Computed properties of TiCrN2 (P-6)

This crystal was derived from TiMoN2 (P-6; itself made from TaN by substitution) by replacing Mo by Cr.

Structure relaxed by PBEsol in the program VASP. Relaxed separately: the machine-learned potential PET-OMat-S.

Computing times, on virtual CPUs of a shared server
Method | k-points | One run
PBEsol (VASP) | 7×7×6 | 3.7 min on 6 CPUs
PET-OMat-S | n/a | under 1 s on 1 CPU
One run is the wall time to compute the 12-atom cell from scratch, at fixed geometry with those k-points, plus any analysis of its bands, orbitals and charges, which differs between methods.

The density of states is a broadened average over interpolated bands, and can be 20% or more from the value at the Fermi level itself. The spins were started parallel, and another order may lie lower.

The crystal is hexagonal (P-6). Its primitive cell in POSCAR format:
TiCrN2
1.0
4.8961 0 0
-2.448 4.2401 0
0 0 5.3317
N Ti Cr
6 3 3
Direct
0.398 0.0052 0.758
0.6072 0.602 0.758
0.9948 0.3928 0.758
0.398 0.0052 0.242
0.6072 0.602 0.242
0.9948 0.3928 0.242
0 0 0.7516
0 0 0.2484
0.3333 0.6667 0.5
0.3333 0.6667 0
0.6667 0.3333 0
0.6667 0.3333 0.5

At 0 K, PET-OMat-S finds no imaginary vibration at the zone centre.

Formation energy (eV/atom): PBEsol gives −1.013, PET-OMat-S gives −0.827
Spin moment per atom (μB): PBEsol gives 0.05
Volume per atom (Å³): PBEsol gives 9.22, PET-OMat-S gives 9.55
Bulk modulus (GPa): PET-OMat-S gives 237
Density of states within 0.4 eV of E_F (states/eV per atom): PBEsol gives 0.42

It has no band gap in PBEsol, and the states at the Fermi level are mainly Cr d.